Relaxed structures: Hg4ZnSeTe4

In Hg4ZnSeTe4, one Hg atom in 12 was replaced by Al, Ga or Cd. All runs used one cell of 30 atoms, in which the atoms and the lattice relaxed.

Hg4ZnSeTe4 (I-4), relaxed in PBEsol:
{"group": "I-4", "cell": {"a": 10.017, "c": 6.353}, "sites": [["Hg", "8g", 0.0965, 0.1987, 0.7646], ["Se", "2a", 0, 0, 0], ["Te", "8g", 0.0936, 0.6951, 0.4838], ["Zn", "2c", 0, 0.5, 0.25]]}

Al substituting for Hg in Hg4ZnSeTe4 (I-4), 1 in 12, relaxed in r2SCAN:
30
Lattice="-0.0104 10.0722 0.0257 10.1435 -0.0104 0.0035 5.0633 5.0065 -9.5835" pbc="T T T"
Te 13.2 9.128 -9.496
Te 7.023 10.937 -9.386
Hg 7.092 5.955 -8.091
Hg 13.26 14.1 -8.084
Hg 11.117 8.033 -7.913
Zn 4.994 10.017 -7.932
Hg 9.143 12.024 -7.819
Te 5.877 7.998 -6.376
Se 10.072 9.969 -6.359
Te 4.103 12.009 -6.447
Te 8.251 4.12 -6.264
Te 12.262 6.001 -6.19
Hg 12.117 10.923 -4.915
Hg 6.065 3.097 -4.769
Hg 8.03 9.129 -4.809
Zn 10.232 5.009 -4.741
Al 4.089 6.969 -4.671
Te 11.131 2.985 -3.315
Se 5.003 5.209 -3.294
Te 9.207 6.985 -3.319
Te 3.141 8.943 -3.151
Te 6.992 11.079 -3.057
Hg 3.008 4.089 -1.688
Hg 7.092 6.132 -1.672
Zn 5.047 10.04 -1.607
Hg 9.16 2.025 -1.506
Hg 0.933 7.986 -1.448
Te 4.124 1.956 -0.138
Te 6.003 8.153 -0.028
Se 0.032 10.082 -0.021

Al substituting for Hg in Hg4ZnSeTe4 (I-4), 1 in 12, relaxed in PBEsol:
30
Lattice="-0.0003 9.9864 0.0209 10.0495 -0.0003 -0.0001 5.0247 4.9731 -9.4941" pbc="T T T"
Te 13.089 9.061 -9.418
Te 6.972 10.864 -9.31
Hg 7.026 5.926 -8.012
Hg 13.155 13.996 -8.004
Zn 4.962 9.945 -7.869
Hg 11.03 7.989 -7.84
Hg 9.077 11.933 -7.767
Te 4.08 11.915 -6.385
Te 5.843 7.946 -6.327
Se 9.993 9.905 -6.304
Te 8.174 4.092 -6.218
Te 12.143 5.959 -6.151
Hg 12.016 10.86 -4.871
Hg 7.977 9.048 -4.775
Hg 6.021 3.077 -4.724
Zn 10.135 4.977 -4.705
Al 4.059 6.913 -4.63
Te 11.03 2.976 -3.278
Te 9.123 6.935 -3.285
Se 4.971 5.144 -3.248
Te 3.111 8.888 -3.12
Te 6.939 10.984 -3.038
Hg 2.997 4.058 -1.67
Hg 7.022 6.073 -1.661
Zn 5.009 9.963 -1.59
Hg 9.072 2.003 -1.505
Hg 0.948 7.933 -1.454
Te 4.086 1.948 -0.125
Te 5.961 8.087 -0.031
Se 0.037 9.993 -0.021

Ga substituting for Hg in Hg4ZnSeTe4 (I-4), 1 in 12, relaxed in r2SCAN:
30
Lattice="-0.0142 10.0797 -0.0024 10.1388 -0.0141 0.002 5.0604 5.0351 -9.5948" pbc="T T T"
Te 13.194 9.141 -9.513
Te 7.022 10.966 -9.422
Hg 7.081 5.982 -8.096
Hg 13.238 14.127 -8.113
Zn 4.998 10.047 -7.962
Hg 11.101 8.054 -7.933
Hg 9.151 12.057 -7.868
Te 4.102 12.043 -6.489
Te 5.888 8.037 -6.416
Se 10.075 10.013 -6.392
Te 8.227 4.127 -6.282
Te 12.222 6.017 -6.23
Hg 12.119 10.969 -4.939
Zn 10.205 5.033 -4.76
Hg 8.043 9.128 -4.846
Hg 6.067 3.099 -4.744
Ga 4.071 7.01 -4.7
Te 11.108 3.018 -3.317
Se 5.001 5.204 -3.299
Te 9.192 7.001 -3.317
Te 3.114 9 -3.161
Te 6.995 11.074 -3.082
Hg 3.041 4.091 -1.714
Hg 7.078 6.089 -1.69
Zn 5.045 10.05 -1.629
Hg 9.166 2.011 -1.509
Hg 0.961 7.991 -1.468
Te 4.106 1.956 -0.138
Te 6.001 8.147 -0.067
Se 0.019 10.081 -0.041

Ga substituting for Hg in Hg4ZnSeTe4 (I-4), 1 in 12, relaxed in PBEsol:
30
Lattice="-0.0049 9.9881 -0.001 10.0414 -0.0048 0.0005 5.0178 4.9926 -9.509" pbc="T T T"
Te 13.079 9.067 -9.432
Te 6.968 10.877 -9.351
Hg 7.014 5.942 -8.017
Hg 13.122 14.021 -8.028
Hg 11.007 8.002 -7.859
Zn 4.967 9.963 -7.9
Hg 9.069 11.956 -7.812
Te 5.859 7.979 -6.367
Te 4.072 11.935 -6.429
Se 9.992 9.942 -6.332
Te 8.143 4.088 -6.229
Te 12.095 5.971 -6.185
Hg 12.013 10.892 -4.887
Hg 7.988 9.038 -4.803
Hg 6.008 3.072 -4.705
Zn 10.103 4.994 -4.721
Ga 4.043 6.946 -4.66
Te 10.999 2.999 -3.28
Se 4.966 5.13 -3.253
Te 9.108 6.942 -3.277
Te 3.09 8.938 -3.129
Te 6.941 10.972 -3.063
Hg 3.021 4.046 -1.697
Hg 7 6.03 -1.678
Zn 5.008 9.966 -1.607
Hg 9.07 1.988 -1.499
Hg 0.974 7.937 -1.47
Te 4.071 1.943 -0.123
Te 5.957 8.074 -0.061
Se 0.026 9.987 -0.034

Cd substituting for Hg in Hg4ZnSeTe4 (I-4), 1 in 12, relaxed in r2SCAN:
30
Lattice="0.0016 10.1043 -0.0011 10.1054 0.0016 0.0003 5.0532 5.0539 -9.6154" pbc="T T T"
Te 13.188 9.167 -9.509
Te 7.023 11.056 -9.505
Hg 7.068 6.036 -8.111
Hg 13.146 14.194 -8.113
Zn 5.054 10.106 -8.013
Hg 11.079 8.1 -7.917
Hg 9.135 12.12 -7.912
Te 5.984 8.133 -6.513
Te 4.106 12.079 -6.523
Se 10.103 10.107 -6.408
Te 8.133 4.113 -6.302
Te 12.08 6.006 -6.296
Hg 8.087 9.131 -4.908
Hg 12.126 11.068 -4.905
Zn 10.107 5.053 -4.811
Hg 6.027 3.034 -4.714
Cd 4.095 7.021 -4.698
Te 11.051 3.079 -3.32
Te 9.165 7.027 -3.317
Se 5.057 5.05 -3.2
Te 3.093 9.143 -3.108
Te 7.024 11.051 -3.095
Hg 3.029 4.081 -1.699
Hg 7.074 6.039 -1.697
Zn 5.046 10.108 -1.607
Hg 9.134 2.018 -1.506
Hg 0.979 8.1 -1.508
Te 4.108 1.976 -0.11
Te 5.996 8.142 -0.107
Se 0.002 0.004 -0.001

Cd substituting for Hg in Hg4ZnSeTe4 (I-4), 1 in 12, relaxed in PBEsol:
30
Lattice="0.0014 10.0141 -0.0015 10.0138 0.0014 0.0005 5.0071 5.0091 -9.528" pbc="T T T"
Te 13.067 9.084 -9.429
Te 6.959 10.958 -9.425
Hg 6.997 5.983 -8.032
Hg 13.034 14.065 -8.033
Zn 5.008 10.015 -7.941
Hg 10.983 8.032 -7.849
Hg 9.049 12.006 -7.848
Te 4.067 11.971 -6.459
Te 5.932 8.06 -6.449
Se 10.01 10.016 -6.351
Te 8.06 4.074 -6.25
Te 11.973 5.954 -6.243
Hg 8.019 9.047 -4.858
Hg 12.007 10.974 -4.857
Zn 10.016 5.008 -4.767
Hg 5.975 3.015 -4.678
Cd 4.054 6.96 -4.658
Te 10.952 3.051 -3.284
Te 9.08 6.964 -3.282
Se 5.011 5.005 -3.171
Te 3.063 9.063 -3.085
Te 6.959 10.954 -3.074
Hg 3.009 4.042 -1.678
Hg 7.001 5.987 -1.678
Zn 5.001 10.018 -1.592
Hg 9.047 1.993 -1.498
Hg 0.972 8.031 -1.5
Te 4.07 1.958 -0.102
Te 5.944 8.069 -0.101
Se 0.002 0.003 -0.002
